Relaxed structures: GaAlNAs

In GaAlNAs, one N atom in 9 was replaced by C or O. All runs used one cell of 36 atoms, in which the atoms and the lattice relaxed.

C substituting for N in GaAlNAs (P3m1), 1 in 9, relaxed in PBEsol (Quantum ESPRESSO):
{"group": "R3m", "cell": {"a": 10.504, "c": 18.12}, "sites": [["Al", "9b", 0.1099, 0.555, 0.6499], ["Al", "9b", 0.1103, 0.5551, 0.3165], ["Al", "9b", 0.1106, 0.2213, 0.3176], ["As", "9b", 0.1091, 0.5546, 0.122], ["As", "9b", 0.1103, 0.2206, 0.1194], ["As", "9b", 0.1104, 0.5552, 0.4545], ["C", "3a", 0, 0, 0.2947], ["Ga", "3a", 0, 0, 0.1864], ["Ga", "3a", 0, 0, 0.5175], ["Ga", "3a", 0, 0, 0.8511], ["Ga", "18c", 0.001, 0.3324, 0.1851], ["N", "3a", 0, 0, 0.627], ["N", "3a", 0, 0, 0.9599], ["N", "18c", 0.0006, 0.3356, 0.2938]]}
